Relaxed structures: InAlO3

Hydrostatic pressure was applied to InAlO3. The atoms and the lattice relaxed at each pressure.

InAlO3 (P63/mmc), relaxed in PBE+D3 (SIESTA):
{"group": "P6_3/mmc", "cell": {"a": 3.29, "c": 12.005}, "sites": [["Al", "2d", "1/3", "2/3", 0.75], ["In", "2a", 0, 0, 0], ["O", "2b", 0, 0, 0.25], ["O", "4f", "1/3", "2/3", 0.592]]}

InAlO3 (P63/mmc), at 1.5 GPa, relaxed in PBEsol (VASP):
{"group": "P6_3/mmc", "cell": {"a": 3.248, "c": 11.877}, "sites": [["Al", "2d", "1/3", "2/3", 0.75], ["In", "2a", 0, 0, 0], ["O", "2b", 0, 0, 0.25], ["O", "4f", "1/3", "2/3", 0.5918]]}

InAlO3 (P63/mmc), at 1.5 GPa, relaxed in PBE+D3 (SIESTA):
{"group": "P6_3/mmc", "cell": {"a": 3.28, "c": 11.976}, "sites": [["Al", "2d", "1/3", "2/3", 0.75], ["In", "2a", 0, 0, 0], ["O", "2b", 0, 0, 0.25], ["O", "4f", "1/3", "2/3", 0.5921]]}

InAlO3 (P63/mmc), at 3 GPa, relaxed in PBEsol (VASP):
{"group": "P6_3/mmc", "cell": {"a": 3.24, "c": 11.849}, "sites": [["Al", "2d", "1/3", "2/3", 0.75], ["In", "2a", 0, 0, 0], ["O", "2b", 0, 0, 0.25], ["O", "4f", "1/3", "2/3", 0.5919]]}

InAlO3 (P63/mmc), at 3 GPa, relaxed in PBE+D3 (SIESTA):
{"group": "P6_3/mmc", "cell": {"a": 3.271, "c": 11.949}, "sites": [["Al", "2d", "1/3", "2/3", 0.75], ["In", "2a", 0, 0, 0], ["O", "2b", 0, 0, 0.25], ["O", "4f", "1/3", "2/3", 0.5922]]}

InAlO3 (P63/mmc), at 4.5 GPa, relaxed in PBEsol (VASP):
{"group": "P6_3/mmc", "cell": {"a": 3.232, "c": 11.822}, "sites": [["Al", "2d", "1/3", "2/3", 0.75], ["In", "2a", 0, 0, 0], ["O", "2b", 0, 0, 0.25], ["O", "4f", "1/3", "2/3", 0.5919]]}

InAlO3 (P63/mmc), at 4.5 GPa, relaxed in PBE+D3 (SIESTA):
{"group": "P6_3/mmc", "cell": {"a": 3.262, "c": 11.921}, "sites": [["Al", "2d", "1/3", "2/3", 0.75], ["In", "2a", 0, 0, 0], ["O", "2b", 0, 0, 0.25], ["O", "4f", "1/3", "2/3", 0.5922]]}
